Relaxed structures: SrZn2Ge2

In SrZn2Ge2, every Zn atom was replaced by Ag or Cd. Each began in the structure of SrZn2Ge2, and the atoms and the lattice relaxed within its symmetry.

SrZn2Ge2 (I4/mmm), unstable to distortion according to a learned potential, relaxed in PBEsol (Quantum ESPRESSO):
{"group": "I4/mmm", "cell": {"a": 4.34, "c": 10.454}, "sites": [["Ge", "4e", 0, 0, 0.3795], ["Sr", "2a", 0, 0, 0], ["Zn", "4d", 0, 0.5, 0.25]]}

SrZn2Ge2 (I4/mmm), unstable to distortion according to a learned potential, relaxed in optB88-vdW (CP2K):
{"group": "I4/mmm", "cell": {"a": 4.477, "c": 10.757}, "sites": [["Ge", "4e", 0, 0, 0.3793], ["Sr", "2a", 0, 0, 0], ["Zn", "4d", 0, 0.5, 0.25]]}

SrAg2Ge2 (I4/mmm), relaxed in r2SCAN (VASP):
{"group": "I4/mmm", "cell": {"a": 4.459, "c": 10.808}, "sites": [["Ag", "4d", 0, 0.5, 0.25], ["Ge", "4e", 0, 0, 0.3864], ["Sr", "2a", 0, 0, 0]]}

SrAg2Ge2 (I4/mmm), relaxed in optB88-vdW (CP2K):
{"group": "I4/mmm", "cell": {"a": 4.55, "c": 10.906}, "sites": [["Ag", "4d", 0, 0.5, 0.25], ["Ge", "4e", 0, 0, 0.3856], ["Sr", "2a", 0, 0, 0]]}

SrCd2Ge2 (I4/mmm), relaxed in PBEsol (Quantum ESPRESSO):
{"group": "I4/mmm", "cell": {"a": 4.454, "c": 11.674}, "sites": [["Cd", "4d", 0, 0.5, 0.25], ["Ge", "4e", 0, 0, 0.3921], ["Sr", "2a", 0, 0, 0]]}

SrCd2Ge2 (I4/mmm), relaxed in optB88-vdW (CP2K):
{"group": "I4/mmm", "cell": {"a": 4.55, "c": 12.213}, "sites": [["Cd", "4d", 0, 0.5, 0.25], ["Ge", "4e", 0, 0, 0.3936], ["Sr", "2a", 0, 0, 0]]}

SrCd2Ge2 (I4/mmm), held on the lattice of SrZn2Ge2, relaxed in r2SCAN (VASP):
{"group": "I4/mmm", "cell": {"a": 4.385, "c": 10.546}, "sites": [["Cd", "4d", 0, 0.5, 0.25], ["Ge", "4e", 0, 0, 0.3889], ["Sr", "2a", 0, 0, 0]]}

SrCd2Ge2 (I4/mmm), held on the lattice of SrZn2Ge2, relaxed in PBEsol (Quantum ESPRESSO):
{"group": "I4/mmm", "cell": {"a": 4.34, "c": 10.455}, "sites": [["Cd", "4d", 0, 0.5, 0.25], ["Ge", "4e", 0, 0, 0.3887], ["Sr", "2a", 0, 0, 0]]}

SrCd2Ge2 (I4/mmm), held on the lattice of SrZn2Ge2, relaxed in optB88-vdW (CP2K):
{"group": "I4/mmm", "cell": {"a": 4.477, "c": 10.758}, "sites": [["Cd", "4d", 0, 0.5, 0.25], ["Ge", "4e", 0, 0, 0.3888], ["Sr", "2a", 0, 0, 0]]}
